YZr4N4 (I4/m)

The starting structure is a calculated one from the Alexandria database (agm006043820).

Method
Our DFT code relaxed the cell in r2SCAN, with our DFT code's soft PAW datasets, plane waves to 500 eV, Gaussian smearing of 0.1 eV. A copy was also relaxed with PBEsol (our DFT code) and the machine-learned potential PET-OMAD-S.

Computing times, on virtual CPUs of a shared AMD EPYC server
Method | k-points | One run
r2SCAN (our DFT code) | 8×8×8 | 64 s on 1 CPU
r2SCAN (VASP) | 8×8×8 | not given
PBEsol (our DFT code) | 8×8×8 | 46 s on 1 CPU
r2SCAN+D3(BJ)-ATM (our DFT code) | 8×8×8 | 36 s on 1 CPU
mBEEF (VASP) | 8×8×8 | not given
HSE06 (our DFT code) | 8×8×8 | 47 s on 8 CPUs
HISS (our DFT code) | 8×8×8 | 59 s on 8 CPUs
PET-OMAD-S | n/a | under 1 s on 1 CPU
One run is the wall time to compute the 9-atom cell from scratch, at fixed geometry with those k-points, plus any analysis of its bands, orbitals and charges, which differs between methods.

The density of states is a broadened average over interpolated bands, and can be 20% or more from the value at the Fermi level itself.

Properties
Property | r2SCAN | PBEsol | PET-OMAD-S
Formation energy (eV/atom) | −1.746 | −1.739 | −1.793
Volume per atom (Å³) | 14.01 | 13.68 | 13.64
Bulk modulus (GPa) | n/a | 203 | 190
Density of states at E_F (states/eV per atom) | 0.33 | 0.34 | n/a
Shear modulus (GPa) | n/a | 130 | 121
Debye temperature from elasticity (K) | n/a | 600 | 578
Highest phonon at Γ (cm⁻¹) | n/a | 529 | 520

It has no band gap in r2SCAN, and the states at the Fermi level are mainly Zr d. It has none in HSE06 or HISS either.

Stability
At 0 K, PBEsol finds no imaginary vibration at the zone centre.

Structure
data_YZr4N4
_symmetry_space_group_name_H-M 'I4/m'
_symmetry_Int_Tables_number 87
_cell_length_a 7.43
_cell_length_b 7.43
_cell_length_c 4.567
_cell_angle_alpha 90
_cell_angle_beta 90
_cell_angle_gamma 90
loop_
_atom_site_label
_atom_site_fract_x
_atom_site_fract_y
_atom_site_fract_z
N1 0.1017 0.3081 0
Y1 0 0 0
Zr1 0.3893 0.1847 0